Relaxed structures: UFe2Ge2

A uniaxial stress strained UFe2Ge2 along [001]. Positive strain is tensile. Indices refer to the conventional cell of the ordered crystal (I4/mmm). The atoms and the rest of the lattice relaxed, so that the only stress is the imposed one.

UFe2Ge2 (I4/mmm), spin-polarized, unstable to distortion according to a learned potential, relaxed in PBEsol:
{"group": "I4/mmm", "cell": {"a": 3.986, "c": 9.47}, "sites": [["Fe", "4d", 0, 0.5, 0.25], ["Ge", "4e", 0, 0, 0.3706], ["U", "2a", 0, 0, 0]]}

UFe2Ge2 (I4/mmm), +1% uniaxial strain along [001], spin-polarized, relaxed in PBEsol:
{"group": "I4/mmm", "cell": {"a": 3.975, "c": 9.565}, "sites": [["Fe", "4d", 0, 0.5, 0.25], ["Ge", "4e", 0, 0, 0.371], ["U", "2a", 0, 0, 0]]}

UFe2Ge2 (I4/mmm), +2% uniaxial strain along [001], spin-polarized, relaxed in PBEsol:
{"group": "I4/mmm", "cell": {"a": 3.963, "c": 9.659}, "sites": [["Fe", "4d", 0, 0.5, 0.25], ["Ge", "4e", 0, 0, 0.3714], ["U", "2a", 0, 0, 0]]}
